Relaxed structures: CdZn4Se2Te3

In CdZn4Se2Te3, every Cd atom was replaced by Mg, Hg or Pb. Each began in the structure of CdZn4Se2Te3, and the atoms and the lattice relaxed within its symmetry.

CdZn4Se2Te3 (R3m), relaxed in HSE06:
{"group": "R3m", "cell": {"a": 4.285, "c": 52.464}, "sites": [["Cd", "3a", 0, 0, 0.0974], ["Se", "3a", 0, 0, 0.7461], ["Se", "3a", 0, 0, 0.9509], ["Te", "3a", 0, 0, 0.1513], ["Te", "3a", 0, 0, 0.3484], ["Te", "3a", 0, 0, 0.5528], ["Zn", "3a", 0, 0, 0.2977], ["Zn", "3a", 0, 0, 0.5023], ["Zn", "3a", 0, 0, 0.6992], ["Zn", "3a", 0, 0, 0.9038]]}

MgZn4Se2Te3 (R3m), relaxed in HSE06:
{"group": "R3m", "cell": {"a": 4.263, "c": 52.164}, "sites": [["Mg", "3a", 0, 0, 0.0963], ["Se", "3a", 0, 0, 0.7477], ["Se", "3a", 0, 0, 0.951], ["Te", "3a", 0, 0, 0.1501], ["Te", "3a", 0, 0, 0.349], ["Te", "3a", 0, 0, 0.5524], ["Zn", "3a", 0, 0, 0.298], ["Zn", "3a", 0, 0, 0.5016], ["Zn", "3a", 0, 0, 0.7003], ["Zn", "3a", 0, 0, 0.9036]]}

MgZn4Se2Te3 (R3m), relaxed in PBEsol:
{"group": "R3m", "cell": {"a": 4.218, "c": 51.615}, "sites": [["Mg", "3a", 0, 0, 0.9036], ["Se", "3a", 0, 0, 0.0489], ["Se", "3a", 0, 0, 0.2527], ["Te", "3a", 0, 0, 0.4474], ["Te", "3a", 0, 0, 0.6512], ["Te", "3a", 0, 0, 0.8494], ["Zn", "3a", 0, 0, 0.0963], ["Zn", "3a", 0, 0, 0.3001], ["Zn", "3a", 0, 0, 0.4981], ["Zn", "3a", 0, 0, 0.7022]]}

MgZn4Se2Te3 (R3m), relaxed in r2SCAN:
{"group": "R3m", "cell": {"a": 4.245, "c": 51.931}, "sites": [["Mg", "3a", 0, 0, 0.0963], ["Se", "3a", 0, 0, 0.7475], ["Se", "3a", 0, 0, 0.951], ["Te", "3a", 0, 0, 0.1503], ["Te", "3a", 0, 0, 0.3489], ["Te", "3a", 0, 0, 0.5526], ["Zn", "3a", 0, 0, 0.2979], ["Zn", "3a", 0, 0, 0.5018], ["Zn", "3a", 0, 0, 0.7001], ["Zn", "3a", 0, 0, 0.9037]]}

HgZn4Se2Te3 (R3m), relaxed in HSE06:
{"group": "R3m", "cell": {"a": 4.29, "c": 52.45}, "sites": [["Hg", "3a", 0, 0, 0.0979], ["Se", "3a", 0, 0, 0.7459], ["Se", "3a", 0, 0, 0.9508], ["Te", "3a", 0, 0, 0.1514], ["Te", "3a", 0, 0, 0.3483], ["Te", "3a", 0, 0, 0.5528], ["Zn", "3a", 0, 0, 0.2977], ["Zn", "3a", 0, 0, 0.5022], ["Zn", "3a", 0, 0, 0.6991], ["Zn", "3a", 0, 0, 0.9038]]}

HgZn4Se2Te3 (R3m), relaxed in PBEsol:
{"group": "R3m", "cell": {"a": 4.241, "c": 51.846}, "sites": [["Hg", "3a", 0, 0, 0.902], ["Se", "3a", 0, 0, 0.0491], ["Se", "3a", 0, 0, 0.2544], ["Te", "3a", 0, 0, 0.447], ["Te", "3a", 0, 0, 0.6518], ["Te", "3a", 0, 0, 0.8483], ["Zn", "3a", 0, 0, 0.0962], ["Zn", "3a", 0, 0, 0.3012], ["Zn", "3a", 0, 0, 0.4975], ["Zn", "3a", 0, 0, 0.7025]]}

HgZn4Se2Te3 (R3m), relaxed in r2SCAN:
{"group": "R3m", "cell": {"a": 4.271, "c": 52.258}, "sites": [["Hg", "3a", 0, 0, 0.0981], ["Se", "3a", 0, 0, 0.7454], ["Se", "3a", 0, 0, 0.9508], ["Te", "3a", 0, 0, 0.1518], ["Te", "3a", 0, 0, 0.3481], ["Te", "3a", 0, 0, 0.553], ["Zn", "3a", 0, 0, 0.2976], ["Zn", "3a", 0, 0, 0.5025], ["Zn", "3a", 0, 0, 0.6988], ["Zn", "3a", 0, 0, 0.9039]]}

PbZn4Se2Te3 (R3m), unstable to distortion according to a learned potential, relaxed in PBEsol:
{"group": "R3m", "cell": {"a": 4.245, "c": 55.006}, "sites": [["Pb", "3a", 0, 0, 0.9019], ["Se", "3a", 0, 0, 0.0492], ["Se", "3a", 0, 0, 0.2619], ["Te", "3a", 0, 0, 0.4434], ["Te", "3a", 0, 0, 0.6557], ["Te", "3a", 0, 0, 0.8414], ["Zn", "3a", 0, 0, 0.0941], ["Zn", "3a", 0, 0, 0.3067], ["Zn", "3a", 0, 0, 0.4914], ["Zn", "3a", 0, 0, 0.7041]]}

PbZn4Se2Te3 (R3m), unstable to distortion according to a learned potential, relaxed in r2SCAN:
{"group": "R3m", "cell": {"a": 4.275, "c": 55.507}, "sites": [["Pb", "3a", 0, 0, 0.9022], ["Se", "3a", 0, 0, 0.0492], ["Se", "3a", 0, 0, 0.2621], ["Te", "3a", 0, 0, 0.4433], ["Te", "3a", 0, 0, 0.6557], ["Te", "3a", 0, 0, 0.8412], ["Zn", "3a", 0, 0, 0.0941], ["Zn", "3a", 0, 0, 0.3068], ["Zn", "3a", 0, 0, 0.4913], ["Zn", "3a", 0, 0, 0.7041]]}

PbZn4Se2Te3 (R3m), held on the lattice of CdZn4Se2Te3, relaxed in HSE06:
{"group": "R3m", "cell": {"a": 4.285, "c": 52.463}, "sites": [["Pb", "3a", 0, 0, 0.9019], ["Se", "3a", 0, 0, 0.0484], ["Se", "3a", 0, 0, 0.2611], ["Te", "3a", 0, 0, 0.443], ["Te", "3a", 0, 0, 0.6551], ["Te", "3a", 0, 0, 0.8413], ["Zn", "3a", 0, 0, 0.0947], ["Zn", "3a", 0, 0, 0.3073], ["Zn", "3a", 0, 0, 0.4924], ["Zn", "3a", 0, 0, 0.7048]]}

PbZn4Se2Te3 (R3m), held on the lattice of CdZn4Se2Te3, relaxed in PBEsol:
{"group": "R3m", "cell": {"a": 4.233, "c": 51.827}, "sites": [["Pb", "3a", 0, 0, 0.0984], ["Se", "3a", 0, 0, 0.7386], ["Se", "3a", 0, 0, 0.9517], ["Te", "3a", 0, 0, 0.1589], ["Te", "3a", 0, 0, 0.3447], ["Te", "3a", 0, 0, 0.5571], ["Zn", "3a", 0, 0, 0.295], ["Zn", "3a", 0, 0, 0.5078], ["Zn", "3a", 0, 0, 0.6925], ["Zn", "3a", 0, 0, 0.9054]]}

PbZn4Se2Te3 (R3m), held on the lattice of CdZn4Se2Te3, relaxed in r2SCAN:
{"group": "R3m", "cell": {"a": 4.265, "c": 52.232}, "sites": [["Pb", "3a", 0, 0, 0.0982], ["Se", "3a", 0, 0, 0.7385], ["Se", "3a", 0, 0, 0.9516], ["Te", "3a", 0, 0, 0.159], ["Te", "3a", 0, 0, 0.3448], ["Te", "3a", 0, 0, 0.5571], ["Zn", "3a", 0, 0, 0.2951], ["Zn", "3a", 0, 0, 0.5078], ["Zn", "3a", 0, 0, 0.6925], ["Zn", "3a", 0, 0, 0.9053]]}
